Crystal record: Hf3V2Sn3 (P63/mcm)

The starting structure is that of Hf5Sn3 (P63/mcm), with the Hf on one of its sites replaced by V.

VASP relaxed the atoms and the lattice in PBE, with PBE PAW potentials (V_pv, Sn_d, Hf_pv), a 520 eV cutoff, Gaussian smearing of 0.1 eV and 4×4×5 k-points along the computed cell's own vectors. The spins are collinear and spin–orbit coupling is left out, so no moment has an orbital part. An atom's moment is the part within a sphere round it, so the atoms' moments needn't add up to the cell's.

Computing times, on virtual CPUs of a shared Intel Xeon server
Method | k-points | Work | Runs | Total CPU time
PBE (VASP) | 4×4×5 | 1 cell of 16 atoms, relaxed | 5 | 1.7 h
A total includes any relaxation, mostly from another method's geometry, and further runs for band edges, spin states, other properties or references, whose cells and meshes can differ.

The PBE formation energy is against the pure elements, each relaxed by the same method, and has no fitted corrections. In a test on known compounds, such values lay typically 0.05 eV per atom from measured enthalpies, and over 0.18 in one case of ten. It doesn't show whether the crystal is stable against other compounds.

Net spin moment of the 16-atom cell: PBE gives 0.00 μB
Formation energy: PBE gives −0.253 eV/atom
Volume: PBE gives 19.66 Å³ per atom

In PBE the state given has no atom with a moment of 0.1 μB or more, and no gap or one of under 0.1 eV. Its spins started with sizes of 2.5 μB on V. The crystal was first relaxed from a start with parallel spins, and two other patterns of signs were then tried at that geometry. Both ended with much the same moments as the first. An order that wasn't tried may lie lower. The relaxation kept the symmetry of the atoms and their starting spins. Any distortions of under 0.02 Å were then averaged out.

The crystal is hexagonal, P63/mcm (No. 193), with a = 8.188 Å, c = 5.418 Å. These and the sites are of the conventional cell, and the computed one has 16 atoms.

Element | Site | Position | Spin moment in PBE (μB)
V | 4d | 1/3, 2/3, 0 | 0.00
Sn | 6g | 0, 0.5952, 1/4 | 0.00
Hf | 6g | 0, 0.2349, 1/4 | 0.00